Relaxed structures: BaTiS4

Films of BaTiS4 were cut with (001) or (110) faces. Each has the bulk's composition, and bare surfaces. Indices refer to the conventional cell of the ordered crystal (C2/c). The in-plane lattice was held at the bulk's, and all atoms relaxed.

BaTiS4 (C2/c), relaxed in PBEsol:
{"group": "C2/c", "cell": {"a": 6.926, "b": 16.66, "c": 5.586, "beta": 95.56}, "sites": [["Ba", "4e", 0, 0.1813, 0.75], ["S", "8f", 0.1285, 0.4437, 0.1687], ["S", "8f", 0.2483, 0.1666, 0.2835], ["Ti", "4e", 0, 0.4141, 0.75]]}

The (001) surface of BaTiS4 (C2/c), 11.1 Å film, relaxed in PBEsol:
24
Lattice="9.0209 -0.0003 0 -2.6589 6.3958 0 0 0 22.2446" pbc="T T F"
S 7.42 2.864 5.991
S 1.899 3.098 6.867
S 0.455 6.238 7.066
Ti -0.027 4.087 7.232
Ba 3.431 5.716 7.198
S 6.301 4.095 7.254
S -0.315 3.186 9.432
Ti 6.19 3.284 9.546
S 5.636 1.12 9.588
Ba 2.622 1.715 9.601
S 4.279 4.374 9.886
S -0.983 4.975 10.239
S 6.721 2.921 12.006
S 1.459 3.522 12.358
Ba 3.116 6.182 12.643
S 2.761 0.381 12.657
Ti -0.452 4.613 12.698
S 6.053 4.71 12.813
Ba 2.307 2.18 15.046
S -0.563 3.801 14.991
Ti 5.764 3.81 15.012
S 5.283 1.658 15.179
S 3.839 4.798 15.377
S -1.682 5.032 16.254

The (110) surface of BaTiS4 (C2/c), 12.7 Å film, relaxed in PBEsol:
24
Lattice="5.5863 0 0 -0.3359 9.0146 0 0 0 24.6977" pbc="T T F"
S 3.754 5.647 6.678
Ba 4.317 2.835 7.511
S 0.884 7.136 7.982
S 1.503 2.016 8.473
S 3.671 8.869 8.592
Ti 4.214 6.385 8.663
Ti 1.73 0.038 9.602
S 1.938 6.586 9.682
S 4.57 4.533 9.915
S 4.75 8.393 10.303
Ba 1.748 3.642 11.216
S 2.101 0.625 11.711
S 4.493 3.118 12.986
Ba 4.846 0.102 13.481
S 1.508 4.365 14.394
S 1.688 8.225 14.782
S 4.32 6.173 15.016
Ti 4.864 3.705 15.096
Ti 2.044 6.373 16.034
S 2.587 3.889 16.105
S 5.091 1.728 16.225
S 5.374 5.622 16.716
Ba 2.277 0.909 17.187
S 2.504 7.111 18.02
